Relaxed structures: MgAg6Cl8

Biaxial strain was applied to MgAg6Cl8 in the (110) plane. Positive strain is tensile. Indices refer to the conventional cell of the ordered crystal (Fm-3m). The atoms and the rest of the lattice relaxed, so that the only stress is the imposed one.

MgAg6Cl8 (Fm-3m), -1.6% biaxial strain in the (110) plane, relaxed in PBEsol (Quantum ESPRESSO):
{"group": "Immm", "cell": {"a": 7.553, "b": 7.862, "c": 10.681}, "sites": [["Ag", "2b", 0, 0.5, 0.5], ["Ag", "2d", 0, 0.5, 0], ["Ag", "8k", 0.25, 0.25, 0.25], ["Cl", "4i", 0, 0, 0.235], ["Cl", "4j", 0, 0.5, 0.2453], ["Cl", "8n", 0.2339, 0.2288, 0], ["Mg", "2a", 0, 0, 0]]}

MgAg6Cl8 (Fm-3m), -0.8% biaxial strain in the (110) plane, relaxed in PBEsol (Quantum ESPRESSO):
{"group": "Immm", "cell": {"a": 7.614, "b": 7.764, "c": 10.768}, "sites": [["Ag", "2b", 0, 0.5, 0.5], ["Ag", "2d", 0, 0.5, 0], ["Ag", "8k", 0.25, 0.25, 0.25], ["Cl", "4i", 0, 0, 0.2336], ["Cl", "4j", 0, 0.5, 0.2476], ["Cl", "8n", 0.2331, 0.2306, 0], ["Mg", "2a", 0, 0, 0]]}

MgAg6Cl8 (Fm-3m), +0.8% biaxial strain in the (110) plane, relaxed in PBEsol (Quantum ESPRESSO):
{"group": "Immm", "cell": {"a": 7.586, "b": 7.737, "c": 10.942}, "sites": [["Ag", "2b", 0, 0.5, 0.5], ["Ag", "2d", 0, 0.5, 0], ["Ag", "8k", 0.25, 0.25, 0.25], ["Cl", "4i", 0, 0, 0.2308], ["Cl", "4j", 0, 0.5, 0.2473], ["Cl", "8n", 0.2337, 0.2312, 0], ["Mg", "2a", 0, 0, 0]]}

MgAg6Cl8 (Fm-3m), +1.6% biaxial strain in the (110) plane, relaxed in PBEsol (Quantum ESPRESSO):
{"group": "Immm", "cell": {"a": 7.505, "b": 7.798, "c": 11.029}, "sites": [["Ag", "2b", 0, 0.5, 0.5], ["Ag", "2d", 0, 0.5, 0], ["Ag", "8k", 0.25, 0.25, 0.25], ["Cl", "4i", 0, 0, 0.2295], ["Cl", "4j", 0, 0.5, 0.2445], ["Cl", "8n", 0.2351, 0.2303, 0], ["Mg", "2a", 0, 0, 0]]}

MgAg6Cl8 (Fm-3m), +1.6% biaxial strain in the (110) plane, other dimensions held, relaxed in PBEsol (Quantum ESPRESSO):
{"group": "Immm", "cell": {"a": 7.676, "b": 7.798, "c": 11.029}, "sites": [["Ag", "2b", 0, 0.5, 0.5], ["Ag", "2d", 0, 0.5, 0], ["Ag", "8k", 0.25, 0.25, 0.25], ["Cl", "4i", 0, 0, 0.2296], ["Cl", "4j", 0, 0.5, 0.2466], ["Cl", "8n", 0.2324, 0.2293, 0], ["Mg", "2a", 0, 0, 0]]}
